Relaxed structures: BaPt2Zn4

The outermost plane of Zn on both faces of a (100) film of BaPt2Zn4 was replaced by Mg, Ga or Cd. The film has 14 atoms in its cell. They relaxed, at the in-plane lattice that an earlier step gave it.

A (100) film of BaPt2Zn4, about 8 Å thick (on the ordered crystal's own axes), relaxed in PBEsol:
14
Lattice="7.8734 0 0 0 4.0652 0 0 0 20.4818" pbc="T T F"
Zn 3.588 0 6.401
Pt 2.313 2.033 6.917
Zn 4.754 2.033 7.521
Ba 0.037 0 7.879
Zn 2.667 2.033 9.375
Zn 4.337 0 9.634
Pt 5.923 2.033 9.721
Pt 1.987 0 10.761
Zn 0.4 2.033 10.848
Zn 6.604 0 11.106
Ba 3.974 2.033 12.603
Zn 0.817 0 12.96
Pt 6.25 0 13.564
Zn 7.525 2.033 14.081

A (100) film of BaPt2Zn4, about 8 Å thick (on the ordered crystal's own axes), relaxed in r2SCAN:
14
Lattice="7.8734 0 0 0 4.0652 0 0 0 20.4818" pbc="T T F"
Zn 3.621 0 6.31
Pt 2.349 2.033 6.873
Zn 4.772 2.033 7.494
Ba 0.007 0 7.789
Zn 2.659 2.033 9.353
Zn 4.319 0 9.665
Pt 5.894 2.033 9.726
Pt 1.957 0 10.755
Zn 0.382 2.033 10.816
Zn 6.595 0 11.129
Ba 3.944 2.033 12.693
Zn 0.835 0 12.987
Pt 6.286 0 13.609
Zn 7.558 2.033 14.171

A (100) film of BaPt2Zn4, about 8 Å thick (on the ordered crystal's own axes), with Mg for the outermost Zn, relaxed in PBEsol:
14
Lattice="7.8734 0 0 0 4.0652 0 0 0 20.6796" pbc="T T F"
Mg 3.488 0 6.051
Pt 2.327 2.033 7.036
Zn 4.736 2.033 7.647
Ba 0.054 0 7.98
Zn 2.685 2.033 9.491
Zn 4.361 0 9.704
Pt 5.97 2.033 9.813
Pt 2.033 0 10.866
Zn 0.424 2.033 10.976
Zn 6.622 0 11.188
Ba 3.99 2.033 12.7
Zn 0.8 0 13.032
Pt 6.263 0 13.643
Mg 7.425 2.033 14.628

A (100) film of BaPt2Zn4, about 8 Å thick (on the ordered crystal's own axes), with Mg for the outermost Zn, relaxed in r2SCAN:
14
Lattice="7.8734 0 0 0 4.0652 0 0 0 20.6796" pbc="T T F"
Mg 3.51 0 6.003
Pt 2.362 2.033 6.997
Zn 4.757 2.033 7.623
Ba 0.015 0 7.893
Zn 2.68 2.033 9.471
Zn 4.349 0 9.73
Pt 5.947 2.033 9.825
Pt 2.01 0 10.854
Zn 0.412 2.033 10.95
Zn 6.616 0 11.209
Ba 3.952 2.033 12.787
Zn 0.821 0 13.056
Pt 6.299 0 13.683
Mg 7.447 2.033 14.677

A (100) film of BaPt2Zn4, about 8 Å thick (on the ordered crystal's own axes), with Ga for the outermost Zn, relaxed in PBEsol:
14
Lattice="7.8734 0 0 0 4.0652 0 0 0 20.6796" pbc="T T F"
Ga 3.341 0 6.094
Pt 2.378 2.033 6.981
Zn 4.763 2.033 7.669
Ba 0.042 0 7.978
Zn 2.697 2.033 9.463
Zn 4.395 0 9.717
Pt 6.004 2.033 9.811
Pt 2.067 0 10.868
Zn 0.459 2.033 10.962
Zn 6.633 0 11.217
Ba 3.978 2.033 12.701
Zn 0.826 0 13.011
Pt 6.315 0 13.699
Ga 7.278 2.033 14.586

A (100) film of BaPt2Zn4, about 8 Å thick (on the ordered crystal's own axes), with Ga for the outermost Zn, relaxed in r2SCAN:
14
Lattice="7.8734 0 0 0 4.0652 0 0 0 20.6796" pbc="T T F"
Ga 3.308 0 5.965
Pt 2.426 2.033 6.925
Zn 4.783 2.033 7.656
Ba 0.029 0 7.9
Zn 2.696 2.033 9.433
Zn 4.391 0 9.741
Pt 5.987 2.033 9.826
Pt 2.051 0 10.853
Zn 0.455 2.033 10.939
Zn 6.633 0 11.246
Ba 3.965 2.033 12.78
Zn 0.847 0 13.024
Pt 6.362 0 13.754
Ga 7.244 2.033 14.714

A (100) film of BaPt2Zn4, about 8 Å thick (on the ordered crystal's own axes), with Cd for the outermost Zn, relaxed in PBEsol:
14
Lattice="7.8734 0 0 0 4.0652 0 0 0 20.6796" pbc="T T F"
Cd 3.676 0 6.049
Pt 2.265 2.033 7.047
Zn 4.706 2.033 7.637
Ba 0.053 0 7.951
Zn 2.661 2.033 9.492
Zn 4.33 0 9.74
Pt 5.93 2.033 9.8
Pt 1.993 0 10.88
Zn 0.393 2.033 10.94
Zn 6.597 0 11.188
Ba 3.989 2.033 12.728
Zn 0.77 0 13.043
Pt 6.202 0 13.632
Cd 7.613 2.033 14.631

A (100) film of BaPt2Zn4, about 8 Å thick (on the ordered crystal's own axes), with Cd for the outermost Zn, relaxed in r2SCAN:
14
Lattice="7.8734 0 0 0 4.0652 0 0 0 20.6796" pbc="T T F"
Cd 3.725 0 5.97
Pt 2.297 2.033 7.001
Zn 4.724 2.033 7.615
Ba 0.024 0 7.866
Zn 2.649 2.033 9.467
Zn 4.308 0 9.766
Pt 5.893 2.033 9.815
Pt 1.956 0 10.865
Zn 0.372 2.033 10.914
Zn 6.586 0 11.213
Ba 3.96 2.033 12.813
Zn 0.787 0 13.065
Pt 6.234 0 13.679
Cd 7.662 2.033 14.709
